Relaxed structures: TiN

In TiN, a fraction x of the Ti atoms was replaced by Sc. Every composition used one cell of 8 atoms with 4 of these sites, and the atoms and the lattice relaxed.

ScTi3N4 (Pm-3m), relaxed in PBEsol (VASP):
{"group": "Pm-3m", "cell": {"a": 4.267}, "sites": [["N", "1b", 0.5, 0.5, 0.5], ["N", "3d", 0, 0, 0.5], ["Sc", "1a", 0, 0, 0], ["Ti", "3c", 0, 0.5, 0.5]]}

ScTiN2 (P4/mmm), relaxed in PBEsol (VASP):
{"group": "P4/mmm", "cell": {"a": 3.065, "c": 4.322}, "sites": [["N", "1b", 0, 0, 0.5], ["N", "1c", 0.5, 0.5, 0], ["Sc", "1a", 0, 0, 0], ["Ti", "1d", 0.5, 0.5, 0.5]]}

ScTiN2 (P4/mmm), relaxed in SCAN (VASP):
{"group": "P4/mmm", "cell": {"a": 3.088, "c": 4.355}, "sites": [["N", "1b", 0, 0, 0.5], ["N", "1c", 0.5, 0.5, 0], ["Sc", "1a", 0, 0, 0], ["Ti", "1d", 0.5, 0.5, 0.5]]}

Sc3TiN4 (Pm-3m), relaxed in PBEsol (VASP):
{"group": "Pm-3m", "cell": {"a": 4.397}, "sites": [["N", "1a", 0, 0, 0], ["N", "3c", 0, 0.5, 0.5], ["Sc", "3d", 0, 0, 0.5], ["Ti", "1b", 0.5, 0.5, 0.5]]}
